Computed properties of La4O3S3 (P2/m)

This crystal was derived from Y4O3S3 (P2/m; itself made from La2O3 by substitution) by replacing Y by La.

Method
We optimised the atoms and lattice with plane-wave PBE in GPAW, keeping the symmetry. We then ran PW91 (VASP) on the result. For comparison we relaxed it with the machine-learned potential MACE-MPA-0.

Computing times, on virtual CPUs of a shared server
Method | k-points | One run
PBE (GPAW) | 5×9×4 | 26 min on 8 CPUs
PW91 (VASP) | 5×9×4 | not given
MACE-MPA-0 | n/a | under 1 s on 1 CPU
One run is the wall time to compute the 10-atom cell from scratch, at fixed geometry with those k-points, plus any analysis of its bands, orbitals and charges, which differs between methods.

A machine-learned potential finds that this structure, once disturbed, distorts and gains at least 158 meV per atom. The formation energy's elemental references include the S8 molecule.

Properties
Property | Method and value
Band gap (eV) | PW91 gives 1.29
Formation energy (eV/atom) | PBE gives −2.616, MACE-MPA-0 gives −2.716
Volume per atom (Å³) | PBE gives 22.21, MACE-MPA-0 gives 21.84

The hybrid HSE06@PBE in the program GPAW has no result, as it didn't converge within the allowed steps.

Stability
At 0 K, MACE-MPA-0 finds it unstable, with imaginary vibration at the zone centre (down to 123i cm⁻¹).

Structure
data_La4O3S3
_symmetry_space_group_name_H-M 'P2/m'
_symmetry_Int_Tables_number 10
_cell_length_a 6.901
_cell_length_b 3.931
_cell_length_c 8.275
_cell_angle_alpha 90
_cell_angle_beta 98.45
_cell_angle_gamma 90
loop_
_atom_site_label
_atom_site_fract_x
_atom_site_fract_y
_atom_site_fract_z
O1 0.6543 0 0.1658
O2 0 0 0.5
S1 0.3559 0.5 0.3465
S2 0 0.5 0
La1 0.2134 0.5 0.6569
La2 0.2959 0 0.1158